Relaxed structures: BaY2O4

One point defect at a time was put into BaY2O4: O vacancy; Ba vacancy; Y interstitial. The perfect cell has 28 atoms. Its lattice was held, and the atoms relaxed.

BaY2O4 (Fd-3m), relaxed in r2SCAN+D3(BJ):
{"group": "Fd-3m", "origin": 2, "cell": {"a": 9.932}, "sites": [["Ba", "8a", 0.125, 0.125, 0.125], ["O", "32e", 0.0205, 0.0205, 0.7295], ["Y", "16d", 0, 0, 0.5]]}

A neutral O vacancy in BaY2O4 (Fd-3m), 28-atom cell, relaxed in r2SCAN:
27
Lattice="0 -4.9777 -4.9777 0 -4.9777 4.9777 -9.9553 0 0" pbc="T T T"
O -1.025 -3.974 -3.974
Y -8.696 -3.766 -3.766
Y -1.265 -6.214 -3.656
O -6.407 -3.558 -3.558
O -3.537 -6.389 -3.457
Ba -2.545 -2.558 -2.558
Ba -7.482 -7.458 -2.48
O -8.474 -3.578 -1.492
O -6.425 -1.47 -1.47
O -3.537 -8.434 -1.411
O -1.429 -6.385 -1.407
Y -6.212 -3.752 -1.259
Y -8.646 -1.29 -1.29
Y -1.265 -8.634 -1.236
Y -3.739 -6.187 -1.209
O -6.005 -6.02 -1.042
O -3.941 -3.903 -0.999
Ba -4.924 -0.031 -0.031
Ba -0.001 -4.903 0.075
O -6.044 -3.934 1.043
O -8.954 -1.093 0.969
O -3.941 -5.976 1.074
Y -6.212 -6.237 1.225
Y -3.749 -3.701 1.277
O -8.474 -6.47 1.399
O -1.474 -3.476 1.502
O -8.954 -4.009 3.885

A neutral O vacancy in BaY2O4 (Fd-3m), 28-atom cell, relaxed in PBEsol:
27
Lattice="0 -4.9415 -4.9415 0 -4.9415 4.9415 -9.8831 0 0" pbc="T T T"
O -1.025 -3.942 -3.942
Y -8.635 -3.736 -3.736
Y -1.258 -6.168 -3.624
O -6.364 -3.535 -3.535
O -3.512 -6.344 -3.437
Ba -7.428 -7.407 -2.465
Ba -2.521 -2.534 -2.534
O -8.416 -3.551 -1.476
O -6.376 -1.456 -1.456
O -3.512 -8.378 -1.403
O -1.418 -6.34 -1.398
Y -6.165 -3.726 -1.252
Y -8.576 -1.28 -1.28
Y -1.258 -8.566 -1.226
Y -3.713 -6.143 -1.202
O -5.964 -5.981 -1.039
O -3.907 -3.874 -0.997
Ba -4.886 -0.028 -0.028
Ba -0.003 -4.868 0.073
O -6.001 -3.906 1.036
O -8.891 -1.086 0.965
O -3.907 -5.938 1.068
Y -6.165 -6.193 1.215
Y -3.72 -3.676 1.265
O -8.416 -6.418 1.391
O -1.459 -3.454 1.487
O -8.891 -3.977 3.856

A neutral O vacancy in BaY2O4 (Fd-3m), 28-atom cell, relaxed in r2SCAN+D3(BJ):
27
Lattice="0 -4.9659 -4.9659 0 -4.9659 4.9659 -9.9318 0 0" pbc="T T T"
O -1.023 -3.963 -3.963
Y -8.674 -3.758 -3.758
Y -1.262 -6.199 -3.649
O -6.391 -3.551 -3.551
O -3.529 -6.373 -3.45
Ba -7.465 -7.439 -2.473
Ba -2.534 -2.548 -2.548
O -8.456 -3.572 -1.49
O -6.41 -1.465 -1.465
O -3.529 -8.416 -1.407
O -1.424 -6.369 -1.403
Y -6.197 -3.743 -1.256
Y -8.629 -1.288 -1.288
Y -1.262 -8.615 -1.233
Y -3.728 -6.171 -1.205
O -5.991 -6.006 -1.04
O -3.93 -3.892 -0.997
Ba -4.913 -0.03 -0.03
Ba 0 -4.892 0.074
O -6.031 -3.924 1.042
O -8.933 -1.093 0.966
O -3.93 -5.963 1.074
Y -6.197 -6.222 1.223
Y -3.74 -3.691 1.274
O -8.456 -6.455 1.394
O -1.471 -3.47 1.496
O -8.933 -4 3.873

A neutral Ba vacancy in BaY2O4 (Fd-3m), 28-atom cell, spin-polarized, relaxed in r2SCAN:
{"group": "P-4m2", "cell": {"a": 7.039, "c": 9.955}, "sites": [["Ba", "1c", 0.5, 0.5, 0.5], ["Ba", "2g", 0, 0.5, 0.7563], ["O", "4j", 0, 0.2096, 0.6036], ["O", "4j", 0, 0.3093, 0.1448], ["O", "4k", 0.209, 0.5, 0.3546], ["O", "4k", 0.2943, 0.5, 0.8947], ["Y", "4j", 0, 0.25, 0.3763], ["Y", "4k", 0.2565, 0.5, 0.1234]]}

A neutral Ba vacancy in BaY2O4 (Fd-3m), 28-atom cell, spin-polarized, relaxed in PBEsol:
{"group": "P-4m2", "cell": {"a": 6.988, "c": 9.883}, "sites": [["Ba", "1c", 0.5, 0.5, 0.5], ["Ba", "2g", 0, 0.5, 0.7559], ["O", "4j", 0, 0.2102, 0.6036], ["O", "4j", 0, 0.3048, 0.1467], ["O", "4k", 0.2096, 0.5, 0.3549], ["O", "4k", 0.2938, 0.5, 0.8943], ["Y", "4j", 0, 0.2493, 0.3748], ["Y", "4k", 0.2528, 0.5, 0.1231]]}

A neutral Ba vacancy in BaY2O4 (Fd-3m), 28-atom cell, spin-polarized, relaxed in r2SCAN+D3(BJ):
{"group": "P-4m2", "cell": {"a": 7.023, "c": 9.932}, "sites": [["Ba", "1c", 0.5, 0.5, 0.5], ["Ba", "2g", 0, 0.5, 0.7563], ["O", "4j", 0, 0.2099, 0.6036], ["O", "4j", 0, 0.308, 0.1442], ["O", "4k", 0.2091, 0.5, 0.3544], ["O", "4k", 0.2942, 0.5, 0.8946], ["Y", "4j", 0, 0.2498, 0.376], ["Y", "4k", 0.2562, 0.5, 0.1233]]}

A neutral Y interstitial in BaY2O4 (Fd-3m), 28-atom cell, spin-polarized, relaxed in r2SCAN:
29
Lattice="0 -4.9777 -4.9777 0 -4.9777 4.9777 -9.9553 0 0" pbc="T T T"
O -1.205 -3.984 -3.87
Y -8.924 -3.791 -3.677
Y -3.539 -3.794 -3.681
O -3.44 -6.147 -3.561
O -5.957 -3.666 -3.552
O -8.455 -3.63 -1.478
O -1.373 -6.527 -1.436
O -6.37 -1.516 -1.403
O -3.844 -4.024 -1.274
Ba -3.531 -1.385 -1.271
Y -3.624 -6.314 -1.222
Y -6.206 -3.861 -1.234
Y -8.766 -1.361 -1.247
O -3.44 -8.653 -1.056
O -5.985 -6.12 -1.028
O -0.995 -1.109 -0.995
Ba -9.917 -5.058 0.034
O -5.981 -4.072 1.02
O -3.844 -6.366 1.068
O -8.872 -1.077 1.065
Y -6.206 -6.325 1.231
Y -3.685 -3.858 1.234
Ba -6.275 -1.399 1.311
Y -1.115 -1.367 1.307
O -8.455 -6.57 1.462
O -1.476 -3.598 1.493
Ba -6.275 -3.781 3.692
Y -1.115 -3.785 3.725
O -8.872 -4.027 4.014

A neutral Y interstitial in BaY2O4 (Fd-3m), 28-atom cell, spin-polarized, relaxed in PBEsol (doubtful):
29
Lattice="0 -4.9415 -4.9415 0 -4.9415 4.9415 -9.8831 0 0" pbc="T T T"
O -1.216 -3.959 -3.846
Y -8.867 -3.763 -3.65
Y -3.532 -3.774 -3.661
O -3.474 -6.188 -3.522
O -5.911 -3.635 -3.522
O -8.383 -3.607 -1.462
O -1.359 -6.482 -1.428
O -6.326 -1.491 -1.378
Ba -3.511 -1.372 -1.259
Y -3.578 -6.251 -1.197
O -3.78 -3.987 -1.243
Y -6.147 -3.815 -1.215
Y -8.702 -1.35 -1.237
O -3.474 -8.576 -1.133
O -5.924 -6.078 -1.024
O -0.996 -1.111 -0.998
Ba -9.826 -5.034 0.021
O -5.9 -4.005 1.049
O -3.78 -6.297 1.067
O -8.816 -1.076 1.063
Y -6.147 -6.27 1.239
Y -3.626 -3.845 1.21
Ba -6.257 -1.365 1.305
Y -1.119 -1.361 1.283
O -8.383 -6.516 1.448
O -1.439 -3.588 1.467
Y -1.119 -3.772 3.693
Ba -6.257 -3.749 3.689
O -8.816 -3.991 3.978

A neutral Y interstitial in BaY2O4 (Fd-3m), 28-atom cell, spin-polarized, relaxed in r2SCAN+D3(BJ):
29
Lattice="0 -4.9659 -4.9659 0 -4.9659 4.9659 -9.9318 0 0" pbc="T T T"
O -1.203 -3.972 -3.859
Y -8.898 -3.782 -3.668
Y -3.531 -3.785 -3.671
O -3.435 -6.14 -3.553
O -5.949 -3.658 -3.544
O -8.435 -3.622 -1.473
O -1.368 -6.51 -1.431
O -6.354 -1.513 -1.399
O -3.832 -4.013 -1.27
Ba -3.524 -1.382 -1.269
Y -3.615 -6.297 -1.218
Y -6.192 -3.851 -1.23
Y -8.744 -1.358 -1.245
O -3.435 -8.632 -1.061
O -5.972 -6.105 -1.026
O -0.993 -1.109 -0.996
Ba -9.893 -5.045 0.034
O -5.969 -4.06 1.019
O -3.832 -6.35 1.067
O -8.849 -1.078 1.064
Y -6.192 -6.309 1.228
Y -3.676 -3.846 1.234
Ba -6.261 -1.396 1.308
Y -1.112 -1.364 1.303
O -8.435 -6.553 1.457
O -1.47 -3.591 1.488
Ba -6.261 -3.771 3.683
Y -1.112 -3.776 3.715
O -8.849 -4.015 4.001
